Crystal record: Cs2RbIr3S6 (Cm)

Cs2RbIr3S6 was derived from CsIrS2 (R3m) by replacing 33.3% of the Cs by Rb in an ordered pattern.

Our DFT code relaxed the cell in HSE06, with our DFT code's soft PAW datasets, plane waves to 420 eV, Gaussian smearing of 0.02 eV, and energies, forces and stresses corrected to twice the k-points along each axis by r2SCAN's change. That geometry also served for r2SCAN+SOC (our DFT code). A copy was also relaxed with r2SCAN (our DFT code).

Computing times, on virtual CPUs of a shared AMD EPYC server
Method | k-points | One run
HSE06 (our DFT code) | 4×4×3 | 2.2 min on 2 CPUs
r2SCAN (our DFT code) | 5×5×4 | 2.2 min on 1 CPU
TM (VASP) | 5×5×4 | not given
r2SCAN+SOC (our DFT code) | 5×5×4 | 6.7 min on 6 CPUs
r2SCAN0 (VASP) | 3×3×2 | not given
G0W0@r2SCAN (VASP) | 3×3×2 | not given
One run is the wall time to compute the 12-atom cell from scratch, at fixed geometry with those k-points, plus any analysis of its bands, orbitals and charges, which differs between methods. Semilocal runs correct the energies, forces and stresses of HSE06 (our DFT code) for a coarse k-mesh, and a single run's time leaves them out.

The formation energy's elemental references include the S8 molecule.

The crystal is monoclinic (Cm). Its primitive cell in extended XYZ format, in Å:
12
Lattice="5.5839 3.224 -0.0006 0.0002 6.4478 0.0006 -1.8624 1.0753 7.306" pbc="T T T"
S 1.838 5.387 2.486
S 3.737 8.599 2.486
S 0.006 2.136 2.486
S 3.722 6.435 4.677
S -0.012 6.455 4.675
S 1.873 3.231 4.677
Rb 3.719 4.301 7.269
Cs 1.864 3.225 0
Cs 3.723 6.445 0
Ir 1.862 7.523 3.576
Ir 3.721 4.3 3.557
Ir 0 4.298 3.576

Band gap (eV): HSE06 gives 2.33, r2SCAN gives 1.56, r2SCAN+SOC gives 1.55
Formation energy (eV/atom): HSE06 gives −0.811, r2SCAN gives −0.831
Volume per atom (Å³): HSE06 gives 21.92, r2SCAN gives 22.13

In HSE06 the gap is indirect. r2SCAN0 typically makes a semiconductor's gap 0.7 eV too wide. The hybrid r2SCAN0 in the program VASP disagrees on the band gap, giving 3.32 eV.

At 0 K, HSE06 finds no imaginary vibration at the zone centre. Its HSE06 energy of mixing from CsIrS2 and RbIrS2 in the R3m structure is +3 meV/atom.